Relaxed structures: Hf2MnCo

Films of Hf2MnCo with (110) faces were cut to different thicknesses. Each has the bulk's composition, and bare surfaces. The in-plane lattice was held at the bulk's, and all atoms relaxed.

Hf2MnCo (P4/mmm), relaxed in PBEsol (VASP):
{"group": "P4/mmm", "cell": {"a": 3.112, "c": 6.17}, "sites": [["Co", "1c", 0.5, 0.5, 0], ["Hf", "2g", 0, 0, 0.2531], ["Mn", "1d", 0.5, 0.5, 0.5]]}

The (110) surface of Hf2MnCo (P4/mmm), 4.4 Å film, relaxed in PBEsol (VASP) (doubtful):
8
Lattice="6.1705 0 0 0 4.4011 0 0 0 15.2009" pbc="T T F"
Hf 1.534 2.201 6.454
Hf 4.636 2.201 6.454
Co 0 0 6.805
Mn 3.085 0 6.811
Co 0 2.201 8.396
Mn 3.085 2.201 8.39
Hf 1.534 0 8.747
Hf 4.636 0 8.747

The (110) surface of Hf2MnCo (P4/mmm), 6.6 Å film, relaxed in PBEsol (VASP) (doubtful):
12
Lattice="6.1705 0 0 0 4.4011 0 0 0 17.4018" pbc="T T F"
Hf 1.551 2.201 6.499
Hf 4.619 2.201 6.499
Mn 3.085 0 6.636
Co 0 0 6.679
Hf 1.549 0 8.701
Hf 4.622 0 8.701
Co 0 2.201 8.701
Mn 3.085 2.201 8.701
Co 0 0 10.722
Mn 3.085 0 10.766
Hf 1.551 2.201 10.903
Hf 4.619 2.201 10.903

The (110) surface of Hf2MnCo (P4/mmm), 8.8 Å film, relaxed in PBEsol (VASP) (doubtful):
16
Lattice="6.1705 0 0 0 4.4011 0 0 0 19.6027" pbc="T T F"
Hf 1.552 2.201 6.503
Hf 4.619 2.201 6.503
Co 0 0 6.704
Mn 3.085 0 6.668
Co 0 2.201 8.649
Hf 1.548 0 8.702
Hf 4.622 0 8.702
Mn 3.085 2.201 8.661
Mn 3.085 0 10.942
Hf 1.548 2.201 10.9
Hf 4.622 2.201 10.9
Co 0 0 10.954
Co 0 2.201 12.899
Mn 3.085 2.201 12.934
Hf 1.552 0 13.099
Hf 4.619 0 13.099
